Crystal record: CoRh (Cmcm)

This crystal was built from CoFe (P21/m; itself made from Fe by substitution) by replacing Fe by Rh.

How was it computed?
The geometry is from PBEsol (VASP, 500 eV cutoff) under symmetry constraints. Single-point runs followed with TPSS (Quantum ESPRESSO). Values from the machine-learned potential PET-OMat-S follow a separate relaxation.

Computing times, on virtual CPUs of a shared server
Method | k-points | One run
PBEsol (VASP) | 16×9×8 | not given
TPSS (Quantum ESPRESSO) | 16×9×8 | 6.6 min on 16 CPUs
PET-OMat-S | n/a | under 1 s on 1 CPU
One run is the wall time to compute the 4-atom cell from scratch, at fixed geometry with those k-points, plus any analysis of its bands, orbitals and charges, which differs between methods.

The density of states is a broadened average over interpolated bands, and can be 20% or more from the value at the Fermi level itself. Bulk CoRh was computed with parallel spins. At its relaxed geometry under PBEsol, the lower of two antiparallel starts ends about 20 meV per magnetic atom lower, so the moment, gap and stability given are not the ground state's.

Where are the atoms?
The crystal is orthorhombic (Cmcm). Its primitive cell in POSCAR format:
CoRh
1.0
2.5968 0 -0.1168
0 3.9387 0
-1.0847 0 4.8096
Rh Co
2 2
Direct
0.8277 0.75 0.6554
0.1723 0.25 0.3446
0.4363 0.25 0.8727
0.5637 0.75 0.1273

What does the calculation predict?
Formation energy (eV/atom): PBEsol gives 0.084, PET-OMat-S gives 0.048
Spin moment per atom (μB): PBEsol gives 1.10, TPSS gives 1.33
Volume per atom (Å³): PBEsol gives 12.17, PET-OMat-S gives 12.74
Bulk modulus (GPa): PBEsol gives 233, PET-OMat-S gives 167
Density of states at E_F (states/eV per atom): PBEsol gives 1.47, TPSS gives 1.07

It has no band gap in PBEsol, and the states at the Fermi level are mainly Rh d and Co d.

What has been measured?
A sample of this composition has been made, with a cell that fits Fm-3m (Koester and Horn, 1952).

What is known of its stability?
At 0 K, PBEsol finds no imaginary vibration at the zone centre. In PBEsol it is unstable against its elements.